Monoclinic MnGe3SSe3 from first principles

MnGe3SSe3 was modelled from SnGe3SSe3 (Pm; itself made from GeSe by substitution) by replacing Sn by Mn.

Method
rev-vdW-DF2: plane-wave DFT (VASP), gave the structure

Computing times, on virtual CPUs of a shared server
Method | k-points | One run
rev-vdW-DF2 (VASP) | 8×9×3 | 4.4 min on 8 CPUs
One run is the wall time to compute the 8-atom cell from scratch, at fixed geometry with those k-points, plus any analysis of its bands, orbitals and charges, which differs between methods.

An atom moved by 1.0 Å as the cell relaxed, so its bonds may not be those that it was built with. The density of states is a broadened average over interpolated bands, and can be 20% or more from the value at the Fermi level itself. The orbitals' densities at the program's own Fermi level add up to more than the rev-vdW-DF2 density of states. Two such values in three are over 10% too low, and some by half. The formation energy's elemental references include antiferromagnetic fcc Mn and the S8 molecule. The spins were started parallel, and another order may lie lower.

Structure
Monoclinic, Pm (No. 6), with a = 3.969 Å, b = 3.894 Å, c = 11.088 Å, β = 91.2°
S 1a (0.713, 0, 0.1347)
Ge 1b (0.295, 1/2, 0.1263), 1a (0.776, 0, 0.8665), 1a (0.759, 0, 0.3650)
Se 1b (0.244, 1/2, 0.8689), 1a (0.742, 0, 0.6300), 1b (0.224, 1/2, 0.3841)
Mn 1b (0.248, 1/2, 0.6245)

Properties
Property | rev-vdW-DF2
Formation energy (eV/atom) | −0.272
Spin moment per atom (μB) | 0.62
Volume per atom (Å³) | 21.42
Density of states at E_F (states/eV per atom) | 0.06

It has no band gap in rev-vdW-DF2, and the states at the Fermi level are mainly Mn d and Se p.